Relaxed structures: In2Ga3AsSb4

Films of In2Ga3AsSb4 with (010) faces were cut to different thicknesses. Each has the bulk's composition, and bare surfaces. Indices refer to the conventional cell of the ordered crystal (Imm2). On the tetragonal axes of the simpler crystal in which Ga and In aren't told apart, (010) is of the type {100}. The in-plane lattice was held at the bulk's, and all atoms relaxed.

The (010) surface of In2Ga3AsSb4 (Imm2), 4.4 Å film, relaxed in r2SCAN:
20
Lattice="31.1068 0 0 0 4.3866 0 0 0 15.1925" pbc="T T F"
Sb 23.177 0 5.853
Sb 29.568 0 5.927
Sb 16.769 0 6.218
Sb 4.325 0 6.306
As 10.546 0 6.765
In 28.249 2.193 7.002
In 21.992 2.193 7.081
Ga 3.26 2.193 7.359
Ga 15.789 2.193 7.357
Ga 25.19 0 7.517
Ga 9.636 2.193 7.675
Ga 0.235 0 7.836
Ga 18.814 0 7.833
In 6.439 0 8.112
In 12.696 0 8.19
As 26.099 2.193 8.428
Sb 19.878 2.193 8.886
Sb 1.215 2.193 8.975
Sb 7.623 2.193 9.34
Sb 14.014 2.193 9.265

The (010) surface of In2Ga3AsSb4 (Imm2), 4.4 Å film, relaxed in PBEsol:
20
Lattice="30.928 0 0 0 4.3704 0 0 0 15.1925" pbc="T T F"
Sb 23.044 0 5.851
Sb 29.393 0 5.925
Sb 16.66 0 6.198
Sb 4.292 0 6.313
As 10.486 0 6.741
In 28.092 2.185 7.018
In 21.871 2.185 7.086
Ga 3.243 2.185 7.384
Ga 15.702 2.185 7.358
Ga 25.053 0 7.521
Ga 9.589 2.185 7.672
Ga 0.238 0 7.834
Ga 18.707 0 7.809
In 6.407 0 8.107
In 12.628 0 8.174
As 25.95 2.185 8.452
Sb 19.756 2.185 8.879
Sb 1.196 2.185 8.994
Sb 7.58 2.185 9.341
Sb 13.929 2.185 9.267

The (010) surface of In2Ga3AsSb4 (Imm2), 6.6 Å film, relaxed in r2SCAN:
30
Lattice="31.1068 0 0 0 4.3866 0 0 0 17.385" pbc="T T F"
Sb 4.508 0 6.151
Sb 23.673 0 6.222
Sb 29.656 0 6.226
As 10.777 0 6.326
Sb 17.141 0 6.274
Ga 3.233 2.193 6.916
Ga 9.647 2.193 6.929
Ga 15.818 2.193 6.946
In 22.106 2.193 6.877
In 28.11 2.193 6.924
In 5.855 0 8.692
In 12.034 0 8.692
Ga 18.346 0 8.692
Ga 24.772 0 8.692
Ga 30.774 0 8.692
Sb 1.261 2.193 8.692
Sb 7.652 2.193 8.692
Sb 13.825 2.193 8.692
Sb 19.927 2.193 8.692
As 26.148 2.193 8.692
Ga 15.818 2.193 10.439
Ga 3.233 2.193 10.469
Ga 9.647 2.193 10.456
In 22.106 2.193 10.508
In 28.11 2.193 10.461
As 10.777 0 11.059
Sb 17.141 0 11.111
Sb 4.508 0 11.234
Sb 23.673 0 11.163
Sb 29.656 0 11.159

The (010) surface of In2Ga3AsSb4 (Imm2), 6.6 Å film, relaxed in PBEsol:
30
Lattice="30.928 0 0 0 4.3704 0 0 0 17.385" pbc="T T F"
Sb 4.492 0 6.155
Sb 23.552 0 6.224
Sb 29.501 0 6.222
As 10.721 0 6.325
Sb 17.055 0 6.276
Ga 3.219 2.185 6.939
Ga 9.596 2.185 6.944
In 21.992 2.185 6.908
In 27.945 2.185 6.949
Ga 15.741 2.185 6.971
In 5.799 0 8.692
In 11.945 0 8.692
Ga 18.23 0 8.692
Ga 24.61 0 8.692
Ga 30.548 0 8.692
Sb 1.236 2.185 8.692
Sb 7.594 2.185 8.692
Sb 13.732 2.185 8.692
Sb 19.81 2.185 8.692
As 25.981 2.185 8.692
Ga 3.219 2.185 10.446
Ga 9.596 2.185 10.441
Ga 15.741 2.185 10.414
In 27.945 2.185 10.436
In 21.992 2.185 10.477
As 10.721 0 11.06
Sb 17.055 0 11.109
Sb 4.492 0 11.23
Sb 23.552 0 11.161
Sb 29.501 0 11.163

The (010) surface of In2Ga3AsSb4 (Imm2), 8.8 Å film, relaxed in r2SCAN:
40
Lattice="31.1068 0 0 0 4.3866 0 0 0 19.5774" pbc="T T F"
Sb 4.502 0 6.106
As 10.791 0 6.249
Sb 17.099 0 6.193
Sb 23.697 0 6.211
Sb 29.641 0 6.268
Ga 9.723 2.193 6.95
Ga 3.319 2.193 7.016
Ga 15.849 2.193 6.992
In 22.188 2.193 7.003
In 28.194 2.193 7.18
In 6.026 0 8.512
In 12.153 0 8.529
Ga 18.429 0 8.516
Ga 24.853 0 8.614
Ga 30.959 0 8.587
Sb 7.775 2.193 8.732
Sb 13.899 2.193 8.745
Sb 19.959 2.193 8.69
Sb 1.389 2.193 8.812
As 26.176 2.193 8.837
As 10.622 0 10.741
Sb 16.942 0 10.765
Sb 23.329 0 10.845
Sb 29.453 0 10.832
Sb 4.405 0 10.887
Ga 9.3 2.193 10.964
Ga 15.406 2.193 10.991
In 27.706 2.193 11.048
Ga 2.876 2.193 11.061
In 21.579 2.193 11.065
In 12.641 0 12.397
Ga 0.295 0 12.586
In 6.634 0 12.575
Ga 18.873 0 12.562
Ga 25.277 0 12.628
Sb 14.087 2.193 13.309
As 26.344 2.193 13.328
Sb 1.546 2.193 13.384
Sb 8.144 2.193 13.367
Sb 20.055 2.193 13.472

The (010) surface of In2Ga3AsSb4 (Imm2), 8.8 Å film, relaxed in PBEsol:
40
Lattice="30.928 0 0 0 4.3704 0 0 0 19.5774" pbc="T T F"
Sb 4.494 0 6.112
Sb 16.998 0 6.196
Sb 23.549 0 6.211
As 10.743 0 6.256
Sb 29.467 0 6.264
Ga 3.323 2.185 7.042
Ga 9.682 2.185 6.976
Ga 15.76 2.185 7.02
In 22.061 2.185 7.042
In 28.044 2.185 7.212
In 5.989 0 8.518
In 12.077 0 8.542
Ga 18.31 0 8.515
Ga 24.7 0 8.605
Ga 30.779 0 8.573
Sb 7.729 2.185 8.747
Sb 19.832 2.185 8.709
Sb 1.379 2.185 8.818
Sb 13.814 2.185 8.771
As 26.012 2.185 8.841
As 10.548 0 10.736
Sb 16.843 0 10.759
Sb 23.193 0 10.83
Sb 29.278 0 10.806
Sb 4.368 0 10.868
Ga 9.236 2.185 10.973
Ga 15.315 2.185 11.004
In 27.541 2.185 11.036
Ga 2.846 2.185 11.062
In 21.453 2.185 11.06
In 12.58 0 12.365
In 6.597 0 12.535
Ga 18.787 0 12.535
Ga 0.296 0 12.557
Ga 25.146 0 12.602
Sb 14.003 2.185 13.313
As 26.207 2.185 13.321
Sb 1.534 2.185 13.381
Sb 8.085 2.185 13.367
Sb 19.958 2.185 13.466
